Relaxed structures: Cd3HgS3Se

In Cd3HgS3Se, every Hg atom was replaced by Mg or Zn. Each began in the structure of Cd3HgS3Se, and the atoms and the lattice relaxed within its symmetry.

Cd3MgS3Se (P3m1), relaxed in PBE (VASP):
{"group": "P3m1", "cell": {"a": 4.213, "c": 13.669}, "sites": [["Cd", "1b", "1/3", "2/3", 0.0015], ["Cd", "1b", "1/3", "2/3", 0.5022], ["Cd", "1c", "2/3", "1/3", 0.7521], ["Mg", "1c", "2/3", "1/3", 0.2435], ["S", "1b", "1/3", "2/3", 0.8135], ["S", "1c", "2/3", "1/3", 0.0632], ["S", "1c", "2/3", "1/3", 0.5639], ["Se", "1b", "1/3", "2/3", 0.306]]}

Cd3ZnS3Se (P3m1), relaxed in PBE (VASP):
{"group": "P3m1", "cell": {"a": 4.159, "c": 13.607}, "sites": [["Cd", "1b", "1/3", "2/3", 0.005], ["Cd", "1b", "1/3", "2/3", 0.4977], ["Cd", "1c", "2/3", "1/3", 0.7514], ["S", "1b", "1/3", "2/3", 0.8164], ["S", "1c", "2/3", "1/3", 0.0694], ["S", "1c", "2/3", "1/3", 0.5629], ["Se", "1b", "1/3", "2/3", 0.3005], ["Zn", "1c", "2/3", "1/3", 0.2428]]}
